Relaxed structures from a DFT study of Ba on Ti's site in TiO2 (P42/mnm)

They can include metastable forms and reference structures, such as a clean host or a free molecule. Learned potentials proposed many of the starting structures, and made any amorphous part.

A periodic cell (BaO52Ti25), relaxed in HSE06:
78
Lattice="9.1927 0 -2.9531 0 4.5963 -8.8593 4.5963 9.1927 0" pbc="T T T"
Ba 8.778 4.993 -11.56
Ti 11.396 11.377 -10.478
Ti 6.539 6.967 -10.42
O 10.104 8.263 -10.352
O 10.091 12.856 -10.359
O 8.256 9.994 -10.316
O 8.26 6.428 -9.644
Ti 4.567 4.603 -8.886
O 5.903 6.028 -8.876
O 1.697 6.061 -8.885
O 7.893 7.582 -8.91
O 3.275 7.867 -8.881
Ti 9.271 9.301 -8.871
O 10.59 10.586 -8.861
O 5.941 10.676 -8.866
O 7.757 12.405 -8.881
O 12.38 12.484 -8.934
Ti 4.562 9.262 -8.828
Ti 9.374 4.552 -8.58
O 5.488 3.713 -7.457
O 5.55 8.318 -7.452
O 8.26 9.971 -7.452
O 12.922 10.138 -7.514
Ti 11.626 11.574 -7.516
O 3.735 5.479 -7.374
Ti 2.402 6.92 -7.422
O 10.106 8.278 -7.404
O 3.699 10.076 -7.374
Ti 6.824 11.566 -7.376
O 8.292 5.461 -7.29
Ti 6.822 6.789 -7.272
O 0.999 3.612 -7.063
O 7.713 3.258 -5.983
Ti 4.575 4.465 -5.966
O 10.567 5.945 -5.955
Ti 9.213 9.192 -5.983
O 10.478 10.644 -6.011
O 3.285 3.121 -5.901
O 1.474 5.972 -5.923
O 5.989 5.966 -5.898
O 7.769 7.746 -5.928
O 3.243 7.795 -5.903
Ti 4.69 9.211 -5.915
O 6.075 10.532 -5.88
Ti 9.179 4.643 -5.763
O 12.745 10.211 -4.9
Ti 6.79 2.323 -4.612
O 3.696 5.483 -4.481
Ti 11.408 6.83 -4.486
Ti 2.339 6.947 -4.487
O 5.51 8.272 -4.495
O 10.093 8.266 -4.489
Ti 2.401 2.165 -4.387
O 10.061 3.633 -4.419
O 5.479 3.715 -4.444
O 8.263 5.456 -4.395
Ti 6.882 6.907 -4.406
O 8.333 10.038 -4.435
O 0.928 3.658 -4.333
O 6.06 1.31 -2.997
O 1.472 1.39 -2.97
O 7.739 3.107 -3.012
O 3.255 3.189 -2.994
Ti 4.514 4.7 -3.027
O 10.483 5.907 -2.984
O 5.982 6.006 -2.985
O 12.269 7.52 -3.009
O 3.186 7.739 -2.991
O 7.818 7.747 -2.978
Ti 9.175 9.075 -2.963
Ti 4.571 9.182 -2.983
Ti 9.065 4.467 -2.861
O 5.507 8.287 -1.657
O 3.772 0.894 -1.562
Ti 2.332 2.339 -1.49
O 5.495 3.808 -1.49
O 3.664 5.467 -1.53
Ti 6.741 6.994 -1.458

A periodic cell (BaO52Ti25, charge -2), relaxed in HSE06:
78
Lattice="9.1927 0 -2.9531 0 4.5963 -8.8593 4.5963 9.1927 0" pbc="T T T"
Ti 6.966 6.802 -10.327
O 10.076 8.287 -10.29
O 8.274 10.053 -10.334
Ti 11.387 11.422 -10.336
O 10.005 12.867 -10.261
O 8.226 5.577 -9.99
Ti 4.593 4.694 -8.859
O 1.58 6.24 -8.851
O 3.289 7.903 -8.859
Ti 4.648 9.218 -8.912
O 5.958 10.75 -8.862
O 12.328 12.38 -8.875
O 7.683 12.471 -8.856
Ba 4.781 13.511 -8.866
O 10.625 6.043 -8.837
O 5.921 6.051 -8.829
O 7.757 7.829 -8.821
Ti 9.211 9.132 -8.817
O 10.535 10.575 -8.828
Ti 9.249 4.625 -8.727
O 12.906 10.13 -7.487
O 5.466 3.722 -7.417
Ti 6.916 6.935 -7.36
O 10.084 8.299 -7.372
O 5.515 8.359 -7.423
O 8.282 10.077 -7.383
O 3.711 10.157 -7.41
Ti 11.497 11.555 -7.42
O 3.686 5.504 -7.342
O 8.284 5.512 -7.296
Ti 2.341 6.941 -7.349
Ti 6.962 11.477 -7.331
O 1.087 3.567 -6.83
O 7.725 3.238 -5.95
Ti 4.61 9.268 -5.977
Ti 4.603 4.541 -5.898
O 6.012 6.001 -5.917
O 10.563 5.986 -5.942
O 3.215 7.843 -5.887
O 7.78 7.794 -5.914
Ti 9.215 9.238 -5.873
O 10.528 10.625 -5.943
O 3.335 3.129 -5.847
Ti 9.144 4.592 -5.848
O 6.091 10.518 -5.842
O 12.83 10.177 -4.787
O 5.494 8.273 -4.569
Ti 6.94 2.19 -4.457
Ti 6.84 6.905 -4.461
O 10.06 8.282 -4.495
Ti 2.294 2.307 -4.378
O 5.515 3.712 -4.431
O 10.085 3.689 -4.432
O 8.278 5.445 -4.402
O 3.723 5.507 -4.442
Ti 11.43 6.788 -4.443
Ti 2.364 6.909 -4.407
O 8.328 10.076 -4.381
O 0.903 3.683 -4.293
Ti 4.634 9.205 -3.087
O 1.455 1.432 -2.954
O 7.824 3.092 -2.955
O 3.249 3.229 -2.968
Ti 4.685 4.596 -2.985
O 6.071 5.92 -3.015
O 10.521 5.852 -2.953
O 7.932 7.706 -3.024
O 11.985 7.697 -2.953
O 3.174 7.776 -2.952
Ti 9.196 9.126 -2.961
O 6.074 1.318 -2.948
Ti 9.142 4.551 -2.935
O 5.701 8.163 -2.035
O 3.713 0.915 -1.513
O 5.524 3.754 -1.48
O 3.72 5.547 -1.502
Ti 6.976 6.893 -1.509
Ti 2.367 2.398 -1.45

A periodic cell (BaO52Ti25, charge -1, net moment 1 μB), relaxed in HSE06:
78
Lattice="9.1927 0 -2.9531 0 4.5963 -8.8593 4.5963 9.1927 0" pbc="T T T"
Ti 6.948 6.825 -10.353
Ti 11.357 11.467 -10.351
O 10.091 8.289 -10.303
O 8.293 10.055 -10.338
O 10.004 12.877 -10.283
O 8.195 5.557 -10.011
Ti 4.618 4.687 -8.861
O 10.607 5.965 -8.897
O 1.55 6.279 -8.873
O 3.305 7.891 -8.86
Ti 4.626 9.268 -8.917
O 6 10.71 -8.891
O 12.292 12.399 -8.858
O 7.677 12.473 -8.852
O 5.914 6.06 -8.828
O 7.763 7.825 -8.833
Ti 9.26 9.084 -8.839
O 10.538 10.567 -8.83
Ba 4.924 13.464 -8.767
Ti 9.142 4.687 -8.677
O 12.892 10.136 -7.476
O 5.464 3.723 -7.419
O 3.683 5.507 -7.365
Ti 2.37 6.922 -7.374
Ti 6.833 7.022 -7.386
O 10.088 8.266 -7.384
O 5.516 8.379 -7.407
O 8.302 10.044 -7.379
O 3.696 10.156 -7.42
Ti 7.085 11.41 -7.374
Ti 11.48 11.54 -7.431
O 8.273 5.502 -7.304
O 5.57 12.459 -6.745
Ti 4.479 9.235 -5.959
O 3.337 3.147 -5.876
O 7.743 3.214 -5.935
Ti 4.623 4.555 -5.891
O 6.002 6.021 -5.926
O 10.562 5.99 -5.934
O 3.196 7.836 -5.893
O 7.796 7.785 -5.925
Ti 9.255 9.21 -5.855
O 6.048 10.595 -5.881
O 10.548 10.603 -5.933
Ti 9.126 4.574 -5.82
O 12.861 10.123 -4.706
O 5.518 8.328 -4.588
Ti 6.976 2.162 -4.456
O 3.724 5.501 -4.451
Ti 6.849 6.948 -4.499
O 10.07 8.291 -4.47
Ti 2.291 2.411 -4.378
O 5.525 3.722 -4.441
O 10.097 3.715 -4.434
O 8.277 5.456 -4.398
Ti 2.333 6.84 -4.374
Ti 11.46 6.839 -4.44
O 8.304 10.073 -4.417
O 0.906 3.719 -4.287
Ti 4.67 9.23 -3.057
O 6.043 1.348 -2.952
O 1.459 1.46 -2.969
O 7.828 3.101 -2.956
O 3.257 3.245 -2.984
Ti 4.726 4.589 -2.985
O 6.077 5.934 -3.023
O 10.524 5.891 -2.955
O 7.91 7.727 -3.026
O 12.053 7.714 -2.956
O 3.165 7.762 -2.986
Ti 9.14 9.186 -2.964
Ti 9.151 4.578 -2.941
O 5.67 8.159 -2.021
O 3.696 0.921 -1.509
Ti 2.37 2.411 -1.456
O 5.521 3.755 -1.483
O 3.731 5.553 -1.501
Ti 6.984 6.849 -1.547

A periodic cell (BaO52Ti25), relaxed in DD-RSH-CAM:
78
Lattice="9.1927 0 -2.9531 0 4.5963 -8.8593 4.5963 9.1927 0" pbc="T T T"
Ba 8.803 4.976 -11.558
Ti 11.401 11.383 -10.464
Ti 6.546 6.969 -10.424
O 10.08 12.854 -10.36
O 10.106 8.267 -10.349
O 8.27 9.989 -10.313
O 8.249 6.423 -9.649
Ti 4.565 4.602 -8.887
O 5.898 6.029 -8.879
O 1.699 6.093 -8.884
O 7.888 7.572 -8.913
O 3.278 7.871 -8.877
Ti 9.28 9.291 -8.873
O 10.592 10.585 -8.863
O 5.942 10.681 -8.869
O 7.745 12.409 -8.881
O 12.375 12.467 -8.923
Ti 4.563 9.265 -8.835
Ti 9.381 4.539 -8.593
O 5.482 3.716 -7.454
O 8.273 9.973 -7.45
O 12.923 10.133 -7.512
Ti 11.608 11.566 -7.504
O 3.731 5.479 -7.378
Ti 2.41 6.928 -7.416
O 5.543 8.32 -7.448
O 10.107 8.279 -7.403
O 3.704 10.076 -7.377
Ti 6.833 11.554 -7.374
O 8.297 5.454 -7.291
Ti 6.822 6.787 -7.285
O 1.001 3.605 -7.055
O 7.709 3.255 -5.982
Ti 4.571 4.475 -5.963
O 10.564 5.95 -5.951
Ti 9.214 9.189 -5.982
O 10.486 10.643 -6.005
O 3.281 3.119 -5.902
O 1.471 5.974 -5.917
O 5.991 5.97 -5.904
O 7.763 7.739 -5.932
O 3.239 7.796 -5.898
Ti 4.683 9.21 -5.915
O 6.079 10.533 -5.88
Ti 9.173 4.643 -5.771
O 12.748 10.209 -4.889
Ti 6.805 2.323 -4.604
O 5.472 3.719 -4.452
O 3.698 5.483 -4.478
Ti 11.411 6.827 -4.485
Ti 2.332 6.937 -4.481
O 5.505 8.277 -4.494
O 10.084 8.265 -4.487
Ti 2.404 2.166 -4.393
O 10.062 3.642 -4.42
O 8.265 5.455 -4.394
Ti 6.88 6.906 -4.411
O 8.332 10.035 -4.439
O 0.927 3.665 -4.327
O 6.059 1.315 -2.992
O 1.475 1.399 -2.968
O 7.737 3.108 -3.011
O 3.254 3.191 -2.996
Ti 4.522 4.695 -3.028
O 10.489 5.907 -2.977
O 5.987 6.003 -2.987
O 12.245 7.527 -3.005
O 3.176 7.74 -2.989
O 7.813 7.747 -2.981
Ti 9.171 9.078 -2.967
Ti 4.569 9.182 -2.99
Ti 9.08 4.479 -2.869
O 5.511 8.282 -1.677
O 3.765 0.887 -1.557
Ti 2.336 2.348 -1.494
O 5.485 3.807 -1.492
O 3.67 5.472 -1.53
Ti 6.747 6.992 -1.467

A periodic cell (BaO52Ti25, charge -2), relaxed in DD-RSH-CAM:
78
Lattice="9.1927 0 -2.9531 0 4.5963 -8.8593 4.5963 9.1927 0" pbc="T T T"
Ti 6.958 6.81 -10.318
O 10.074 8.29 -10.289
O 8.276 10.049 -10.335
Ti 11.389 11.415 -10.332
O 10.014 12.873 -10.273
O 8.216 5.581 -9.966
Ti 4.596 4.682 -8.862
O 1.607 6.25 -8.851
O 3.295 7.907 -8.86
Ti 4.647 9.222 -8.906
O 5.962 10.746 -8.862
O 12.321 12.367 -8.871
O 7.687 12.465 -8.858
Ba 4.764 13.557 -8.862
O 5.924 6.049 -8.825
O 10.631 6.041 -8.845
O 7.755 7.828 -8.817
Ti 9.195 9.143 -8.82
O 10.534 10.572 -8.827
Ti 9.249 4.628 -8.724
O 12.912 10.124 -7.491
O 5.465 3.724 -7.415
Ti 6.911 6.929 -7.361
O 10.077 8.301 -7.374
O 5.516 8.359 -7.419
O 3.712 10.143 -7.403
O 8.285 10.077 -7.379
Ti 11.492 11.544 -7.423
O 3.695 5.503 -7.346
O 8.288 5.509 -7.291
Ti 2.353 6.955 -7.349
Ti 6.954 11.484 -7.328
O 1.074 3.564 -6.839
O 7.723 3.235 -5.954
Ti 4.619 9.261 -5.971
O 3.323 3.135 -5.852
Ti 4.6 4.545 -5.9
Ti 9.144 4.586 -5.853
O 6.014 6.005 -5.916
O 10.566 5.983 -5.941
O 3.217 7.837 -5.882
O 7.78 7.788 -5.914
Ti 9.217 9.235 -5.881
O 10.527 10.624 -5.941
O 6.094 10.526 -5.844
O 12.82 10.18 -4.81
O 5.498 8.277 -4.562
Ti 6.936 2.2 -4.464
Ti 6.854 6.901 -4.464
O 10.062 8.289 -4.484
Ti 2.301 2.303 -4.377
O 5.509 3.718 -4.433
O 10.086 3.692 -4.43
O 8.282 5.441 -4.405
O 3.726 5.505 -4.442
Ti 11.427 6.787 -4.445
Ti 2.354 6.904 -4.41
O 8.33 10.071 -4.385
O 0.901 3.684 -4.298
Ti 4.629 9.202 -3.09
O 1.463 1.434 -2.952
O 7.824 3.086 -2.953
O 3.251 3.227 -2.972
Ti 4.684 4.598 -2.984
O 6.072 5.926 -3.017
O 10.513 5.858 -2.953
O 7.918 7.711 -3.018
O 12.011 7.658 -2.952
O 3.168 7.766 -2.956
Ti 9.197 9.133 -2.96
O 6.079 1.326 -2.949
Ti 9.146 4.551 -2.933
O 5.686 8.159 -2.023
O 3.722 0.914 -1.508
Ti 2.375 2.404 -1.454
O 5.518 3.76 -1.481
O 3.72 5.538 -1.502
Ti 6.963 6.895 -1.513

A periodic cell (BaO52Ti25, charge -1, net moment 1 μB), relaxed in DD-RSH-CAM:
78
Lattice="9.1927 0 -2.9531 0 4.5963 -8.8593 4.5963 9.1927 0" pbc="T T T"
Ti 6.931 6.842 -10.346
O 10.088 8.29 -10.304
O 8.296 10.051 -10.336
Ti 11.365 11.459 -10.348
O 10.011 12.88 -10.285
O 8.183 5.571 -9.995
Ti 4.613 4.678 -8.859
O 10.608 5.979 -8.894
O 1.583 6.278 -8.873
O 3.307 7.895 -8.863
Ti 4.62 9.269 -8.914
O 6.001 10.706 -8.886
O 12.292 12.393 -8.854
O 5.914 6.063 -8.826
O 7.757 7.828 -8.828
Ti 9.251 9.091 -8.845
O 10.545 10.565 -8.829
O 7.683 12.463 -8.849
Ba 4.9 13.503 -8.771
Ti 9.121 4.714 -8.672
O 12.901 10.129 -7.475
O 5.464 3.724 -7.415
O 3.692 5.507 -7.365
Ti 2.377 6.935 -7.375
Ti 6.827 7.016 -7.383
O 10.086 8.268 -7.385
O 5.514 8.379 -7.406
O 8.314 10.045 -7.38
O 3.698 10.141 -7.413
Ti 7.081 11.391 -7.371
Ti 11.48 11.532 -7.426
O 8.274 5.506 -7.291
O 5.562 12.5 -6.774
Ti 4.508 9.235 -5.952
O 3.322 3.147 -5.885
O 7.743 3.211 -5.935
Ti 4.62 4.559 -5.893
O 6.003 6.026 -5.924
O 10.568 5.985 -5.936
O 3.204 7.834 -5.892
O 7.788 7.787 -5.922
Ti 9.255 9.201 -5.859
O 6.058 10.607 -5.887
O 10.551 10.603 -5.931
Ti 9.144 4.563 -5.822
O 12.857 10.128 -4.721
O 5.514 8.321 -4.576
Ti 6.971 2.174 -4.459
O 3.724 5.5 -4.453
Ti 6.859 6.937 -4.49
O 10.072 8.29 -4.467
Ti 2.284 2.391 -4.394
O 5.515 3.724 -4.444
O 10.096 3.711 -4.431
O 8.284 5.449 -4.405
Ti 2.332 6.849 -4.384
Ti 11.454 6.831 -4.443
O 8.319 10.067 -4.417
O 0.897 3.717 -4.306
Ti 4.663 9.226 -3.054
O 6.049 1.35 -2.952
O 1.465 1.459 -2.97
O 7.823 3.1 -2.954
O 3.251 3.241 -2.99
Ti 4.709 4.591 -2.989
O 6.078 5.936 -3.02
O 10.518 5.892 -2.954
O 7.903 7.726 -3.021
O 12.065 7.68 -2.955
O 3.16 7.753 -2.983
Ti 9.154 9.182 -2.964
Ti 9.152 4.578 -2.938
O 5.665 8.161 -2.004
O 3.71 0.918 -1.508
Ti 2.381 2.407 -1.467
O 5.514 3.758 -1.488
O 3.729 5.543 -1.503
Ti 6.971 6.857 -1.548
